Orthorhombic Cd2B from first principles

This crystal was derived from Ag2B (Pnnm; itself made from Pd2B by substitution) by replacing Ag by In, then replacing In by Cd.

Method
PBE: plane-wave DFT (VASP), gave the structure

Computing times, on virtual CPUs of a shared server
Method | k-points | One run
PBE (VASP) | 7×6×10 | 2.1 min on 1 CPU
r2SCAN (VASP) | 7×6×10 | 4.9 min on 2 CPUs
One run is the wall time to compute the 6-atom cell from scratch, at fixed geometry with those k-points, plus any analysis of its bands, orbitals and charges, which differs between methods.

The cell's proportions changed by 29% as it relaxed. The relaxed crystal lies within 0.1 Å of the higher symmetry P42/mnm. In a test of crystals so near a higher symmetry, about one in twenty had stopped over 1 meV per atom short of its minimum. The density of states is a broadened average over interpolated bands, and can be 20% or more from the value at the Fermi level itself. A review of the runs doubts the density of states, as the average over energy may be far from the value at the Fermi level itself, and can even change the other way.

Structure
The crystal is orthorhombic (Pnnm). Its primitive cell in JSON:
{"lattice_angstrom": [[5.8718, 0.0, 0.0], [0.0, 5.8953, 0.0], [0.0, 0.0, 3.2612]], "species": ["B", "B", "Cd", "Cd", "Cd", "Cd"], "fractional": [[0.5, 0.5, 0.5], [0.0, 0.0, 0.0], [0.7825, 0.2171, 0.5], [0.2175, 0.7829, 0.5], [0.7175, 0.7171, 0.0], [0.2825, 0.2829, 0.0]]}

Stability
In PBE it is unstable against its elements.

Properties
Property | PBE
Formation energy (eV/atom) | 0.689
Volume per atom (Å³) | 18.81
Density of states within 0.4 eV of E_F (states/eV per atom) | 0.32

It has no band gap in PBE, and the states at the Fermi level are mainly B p and Cd p. The machine-learned potential MACE-MPA-0 has no result, as it relaxes the crystal to another structure.